Crystal record: Mo6O (P-31m)

This crystal was modelled from Ti6O (P-31m) by replacing Ti by Mo.

VASP relaxed the cell in PBEsol, with PBE PAW potentials (O, Mo_sv), a 520 eV cutoff, Gaussian smearing of 0.1 eV. A copy was also relaxed with the machine-learned potential CHGNet 0.3.0.

Computing times, on virtual CPUs of a shared server
Method | k-points | One run
PBEsol (VASP) | 9×9×8 | 3.9 min on 1 CPU
CHGNet 0.3.0 | n/a | under 1 s on 1 CPU
One run is the wall time to compute the 7-atom cell from scratch, at fixed geometry with those k-points, plus any analysis of its bands, orbitals and charges, which differs between methods.

A machine-learned potential finds that this structure, once disturbed, distorts and gains at least 145 meV per atom. The density of states is a broadened average over interpolated bands, and can be 20% or more from the value at the Fermi level itself.

Property | Method and value
Formation energy (eV/atom) | PBEsol gives −0.085
Volume per atom (Å³) | PBEsol gives 14.14, CHGNet 0.3.0 gives 15.40
Density of states at E_F (states/eV per atom) | PBEsol gives 0.88

It has no band gap in PBEsol, and the states at the Fermi level are mainly Mo d.

At 0 K, CHGNet 0.3.0 finds it unstable against strain.

The crystal is trigonal (P-31m). Its primitive cell in fractional coordinates:
a, b, c = 4.97, 4.97, 4.627 Å; α, β, γ = 90°, 90°, 120°
O 0 0 0
Mo 0.6444 0.6444 0.251
Mo 0 0.6444 0.749
Mo 0.6444 0 0.749
Mo 0.3556 0.3556 0.749
Mo 0 0.3556 0.251
Mo 0.3556 0 0.251